Relaxed structures: LaAg3Sb2

Films of LaAg3Sb2 with (10-10) faces were cut to different thicknesses. Each has the bulk's composition, and bare surfaces. Indices refer to the conventional cell of the ordered crystal (P-3m1). The in-plane lattice was held at the bulk's, and all atoms relaxed.

LaAg3Sb2 (P-3m1), relaxed in r2SCAN+D3(BJ):
{"group": "P-3m1", "cell": {"a": 4.656, "c": 7.463}, "sites": [["Ag", "1b", 0, 0, 0.5], ["Ag", "2d", "1/3", "2/3", 0.3522], ["La", "1a", 0, 0, 0], ["Sb", "2d", "1/3", "2/3", 0.7586]]}

The (10-10) surface of LaAg3Sb2 (P-3m1), 4.0 Å film, relaxed in r2SCAN:
6
Lattice="4.6836 0 0 0 7.5508 0 0 0 15.6744" pbc="T T F"
Ag 0 2.905 6.578
Sb 0 5.675 6.586
La 2.342 0 7.837
Ag 2.342 3.775 7.837
Sb 0 1.876 9.088
Ag 0 4.645 9.097

The (10-10) surface of LaAg3Sb2 (P-3m1), 4.0 Å film, relaxed in PBEsol:
6
Lattice="4.6323 0 0 0 7.3374 0 0 0 15.6744" pbc="T T F"
Sb 0 5.479 6.525
Ag 0 2.721 6.607
La 2.316 0 7.837
Ag 2.316 3.669 7.837
Sb 0 1.858 9.15
Ag 0 4.617 9.068

The (10-10) surface of LaAg3Sb2 (P-3m1), 8.0 Å film, relaxed in r2SCAN:
12
Lattice="4.6836 0 0 0 7.5508 0 0 0 19.6861" pbc="T T F"
Sb 0 5.6 6.442
Ag 0 2.958 6.783
Ag 2.342 4.255 7.716
La 2.342 7.445 7.818
Sb 0 1.697 9.113
Ag 0 4.884 9.336
Ag 2.342 2.666 10.35
Sb 2.342 5.853 10.573
La 0 0.106 11.868
Ag 0 3.296 11.97
Ag 2.342 4.593 12.903
Sb 2.342 1.951 13.244

The (10-10) surface of LaAg3Sb2 (P-3m1), 8.0 Å film, relaxed in PBEsol:
12
Lattice="4.6323 0 0 0 7.3374 0 0 0 19.6861" pbc="T T F"
Sb 0 5.393 6.494
Ag 0 2.759 6.752
Ag 2.316 4.053 7.749
La 2.316 7.242 7.825
Sb 0 1.652 9.137
Ag 0 4.748 9.337
Ag 2.316 2.589 10.349
Sb 2.316 5.686 10.549
La 0 0.096 11.861
Ag 0 3.284 11.937
Ag 2.316 4.578 12.934
Sb 2.316 1.945 13.192

The (10-10) surface of LaAg3Sb2 (P-3m1), 12.0 Å film, relaxed in r2SCAN:
18
Lattice="4.6836 0 0 0 7.5508 0 0 0 23.6978" pbc="T T F"
Sb 0 5.537 6.366
Ag 0 2.884 6.746
Ag 2.342 4.176 7.548
La 2.342 7.312 7.877
Sb 0 1.607 9.069
Ag 0 4.877 9.189
Ag 2.342 2.689 10.218
Sb 2.342 5.622 10.643
La 0 0 11.849
Ag 0 3.775 11.849
Sb 2.342 1.929 13.055
Ag 2.342 4.861 13.48
Ag 0 2.674 14.509
Sb 0 5.944 14.628
La 2.342 0.238 15.821
Ag 2.342 3.375 16.149
Ag 0 4.666 16.952
Sb 0 2.014 17.332

The (10-10) surface of LaAg3Sb2 (P-3m1), 12.0 Å film, relaxed in PBEsol:
18
Lattice="4.6323 0 0 0 7.3374 0 0 0 23.6978" pbc="T T F"
Sb 0 5.29 6.437
Ag 0 2.652 6.716
Ag 2.316 3.939 7.645
La 2.316 7.085 7.907
Sb 0 1.538 9.097
Ag 0 4.742 9.221
Ag 2.316 2.531 10.254
Sb 2.316 5.43 10.661
La 0 0 11.849
Ag 0 3.669 11.849
Sb 2.316 1.907 13.037
Ag 2.316 4.806 13.444
Ag 0 2.596 14.477
Sb 0 5.8 14.601
La 2.316 0.252 15.791
Ag 2.316 3.398 16.053
Ag 0 4.685 16.982
Sb 0 2.048 17.261

The (10-10) surface of LaAg3Sb2 (P-3m1), 16.0 Å film, relaxed in r2SCAN:
24
Lattice="4.6836 0 0 0 7.5508 0 0 0 27.7094" pbc="T T F"
Sb 0 5.467 6.297
Ag 0 2.822 6.774
Ag 2.342 4.14 7.492
La 2.342 7.274 7.824
Sb 0 1.512 9.081
Ag 0 4.875 9.114
Ag 2.342 2.605 10.195
Sb 2.342 5.566 10.565
Ag 0 3.632 11.691
La 0 7.436 11.885
Sb 2.342 1.833 13.047
Ag 2.342 4.815 13.297
Ag 0 2.735 14.412
Sb 0 5.718 14.663
La 2.342 0.115 15.824
Ag 2.342 3.919 16.019
Sb 0 1.985 17.145
Ag 0 4.946 17.515
Ag 2.342 2.676 18.596
Sb 2.342 6.038 18.629
La 0 0.277 19.885
Ag 0 3.41 20.218
Ag 2.342 4.729 20.935
Sb 2.342 2.084 21.413

The (10-10) surface of LaAg3Sb2 (P-3m1), 16.0 Å film, relaxed in PBEsol:
24
Lattice="4.6323 0 0 0 7.3374 0 0 0 27.7094" pbc="T T F"
Sb 0 5.237 6.394
Ag 0 2.611 6.794
Ag 2.316 3.913 7.643
La 2.316 7.052 7.872
Sb 0 1.441 9.147
Ag 0 4.727 9.176
Ag 2.316 2.462 10.264
Sb 2.316 5.386 10.596
Ag 0 3.56 11.751
La 0 7.217 11.915
Sb 2.316 1.794 13.04
Ag 2.316 4.756 13.301
Ag 0 2.582 14.408
Sb 0 5.543 14.669
La 2.316 0.12 15.795
Ag 2.316 3.777 15.958
Sb 0 1.951 17.114
Ag 0 4.875 17.446
Ag 2.316 2.61 18.533
Sb 2.316 5.896 18.563
La 0 0.285 19.838
Ag 0 3.424 20.066
Ag 2.316 4.726 20.915
Sb 2.316 2.101 21.316

The (10-10) surface of LaAg3Sb2 (P-3m1), 16.0 Å film, relaxed in r2SCAN+D3(BJ):
24
Lattice="4.6565 0 0 0 7.4631 0 0 0 27.7094" pbc="T T F"
Sb 0 5.39 6.328
Ag 0 2.743 6.762
Ag 2.328 4.044 7.566
La 2.328 7.195 7.831
Sb 0 1.507 9.105
Ag 0 4.809 9.144
Ag 2.328 2.561 10.25
Sb 2.328 5.519 10.572
Ag 0 3.628 11.732
La 0 7.36 11.89
Sb 2.328 1.813 13.061
Ag 2.328 4.788 13.288
Ag 0 2.675 14.421
Sb 0 5.65 14.649
La 2.328 0.103 15.819
Ag 2.328 3.835 15.978
Sb 0 1.944 17.138
Ag 0 4.902 17.46
Ag 2.328 2.654 18.566
Sb 2.328 5.956 18.604
La 0 0.268 19.879
Ag 0 3.419 20.143
Ag 2.328 4.72 20.947
Sb 2.328 2.073 21.381
